Relaxed structures: CsUO3Br

A uniaxial stress strained CsUO3Br along [010]. Positive strain is tensile. The atoms and the rest of the lattice relaxed, so that the only stress is the imposed one.

CsUO3Br (P21/m), relaxed in LDA+SOC:
{"group": "P2_1/m", "cell": {"a": 7.616, "b": 4.083, "c": 8.813, "beta": 105.34}, "sites": [["Br", "2e", 0.2207, 0.75, 0.0815], ["Cs", "2e", 0.1412, 0.25, 0.7337], ["O", "2e", 0.169, 0.25, 0.3875], ["O", "2e", 0.4123, 0.75, 0.7398], ["O", "2e", 0.4493, 0.75, 0.418], ["U", "2e", 0.3844, 0.25, 0.3313]]}

CsUO3Br (P21/m), +1% uniaxial strain along [010], relaxed in r2SCAN:
{"group": "P2_1/m", "cell": {"a": 7.789, "b": 4.228, "c": 9.236, "beta": 104.84}, "sites": [["Br", "2e", 0.2399, 0.75, 0.0876], ["Cs", "2e", 0.1379, 0.25, 0.7435], ["O", "2e", 0.1795, 0.25, 0.3855], ["O", "2e", 0.4041, 0.75, 0.7234], ["O", "2e", 0.451, 0.75, 0.4203], ["U", "2e", 0.3934, 0.25, 0.3386]]}

CsUO3Br (P21/m), +1% uniaxial strain along [010], relaxed in PBEsol:
{"group": "P2_1/m", "cell": {"a": 7.726, "b": 4.185, "c": 9.125, "beta": 105.41}, "sites": [["Br", "2e", 0.2294, 0.75, 0.0892], ["Cs", "2e", 0.143, 0.25, 0.7439], ["O", "2e", 0.1737, 0.25, 0.3871], ["O", "2e", 0.4094, 0.75, 0.7296], ["O", "2e", 0.4491, 0.75, 0.4202], ["U", "2e", 0.3885, 0.25, 0.3372]]}

CsUO3Br (P21/m), +2% uniaxial strain along [010], relaxed in r2SCAN:
{"group": "P2_1/m", "cell": {"a": 7.751, "b": 4.27, "c": 9.252, "beta": 105.21}, "sites": [["Br", "2e", 0.2425, 0.75, 0.0875], ["Cs", "2e", 0.138, 0.25, 0.7452], ["O", "2e", 0.1787, 0.25, 0.3833], ["O", "2e", 0.401, 0.75, 0.7207], ["O", "2e", 0.4517, 0.75, 0.4205], ["U", "2e", 0.3946, 0.25, 0.3392]]}

CsUO3Br (P21/m), +2% uniaxial strain along [010], relaxed in PBEsol:
{"group": "P2_1/m", "cell": {"a": 7.695, "b": 4.227, "c": 9.125, "beta": 105.66}, "sites": [["Br", "2e", 0.2316, 0.75, 0.089], ["Cs", "2e", 0.1431, 0.25, 0.7452], ["O", "2e", 0.1731, 0.25, 0.3855], ["O", "2e", 0.4068, 0.75, 0.7276], ["O", "2e", 0.4497, 0.75, 0.4203], ["U", "2e", 0.3896, 0.25, 0.3377]]}

CsUO3Br (P21/m), +3% uniaxial strain along [010], relaxed in r2SCAN:
{"group": "P2_1/m", "cell": {"a": 7.715, "b": 4.312, "c": 9.257, "beta": 105.49}, "sites": [["Br", "2e", 0.2447, 0.75, 0.0874], ["Cs", "2e", 0.1382, 0.25, 0.7463], ["O", "2e", 0.1779, 0.25, 0.3816], ["O", "2e", 0.3983, 0.75, 0.7184], ["O", "2e", 0.4523, 0.75, 0.4208], ["U", "2e", 0.3957, 0.25, 0.3397]]}

CsUO3Br (P21/m), +3% uniaxial strain along [010], relaxed in PBEsol:
{"group": "P2_1/m", "cell": {"a": 7.663, "b": 4.268, "c": 9.131, "beta": 105.94}, "sites": [["Br", "2e", 0.2336, 0.75, 0.089], ["Cs", "2e", 0.1432, 0.25, 0.7463], ["O", "2e", 0.1724, 0.25, 0.3839], ["O", "2e", 0.4044, 0.75, 0.7255], ["O", "2e", 0.4502, 0.75, 0.4205], ["U", "2e", 0.3906, 0.25, 0.3382]]}

CsUO3Br (P21/m), +3% uniaxial strain along [010], relaxed in LDA+SOC:
{"group": "P2_1/m", "cell": {"a": 7.527, "b": 4.205, "c": 8.784, "beta": 106.16}, "sites": [["Br", "2e", 0.2234, 0.75, 0.0807], ["Cs", "2e", 0.1424, 0.25, 0.7354], ["O", "2e", 0.1666, 0.25, 0.3847], ["O", "2e", 0.4076, 0.75, 0.7355], ["O", "2e", 0.4495, 0.75, 0.418], ["U", "2e", 0.3858, 0.25, 0.3325]]}

CsUO3Br (P21/m), +3% uniaxial strain along [010], other dimensions held, relaxed in r2SCAN:
{"group": "P2_1/m", "cell": {"a": 7.818, "b": 4.312, "c": 9.241, "beta": 104.6}, "sites": [["Br", "2e", 0.2449, 0.75, 0.0898], ["Cs", "2e", 0.1382, 0.25, 0.7461], ["O", "2e", 0.1827, 0.25, 0.3855], ["O", "2e", 0.4008, 0.75, 0.7206], ["O", "2e", 0.4533, 0.75, 0.4212], ["U", "2e", 0.3968, 0.25, 0.3408]]}

CsUO3Br (P21/m), +3% uniaxial strain along [010], other dimensions held, relaxed in PBEsol:
{"group": "P2_1/m", "cell": {"a": 7.755, "b": 4.268, "c": 9.134, "beta": 105.21}, "sites": [["Br", "2e", 0.2347, 0.75, 0.0916], ["Cs", "2e", 0.1431, 0.25, 0.7463], ["O", "2e", 0.1769, 0.25, 0.3869], ["O", "2e", 0.4058, 0.75, 0.7264], ["O", "2e", 0.4513, 0.75, 0.4209], ["U", "2e", 0.3921, 0.25, 0.3393]]}
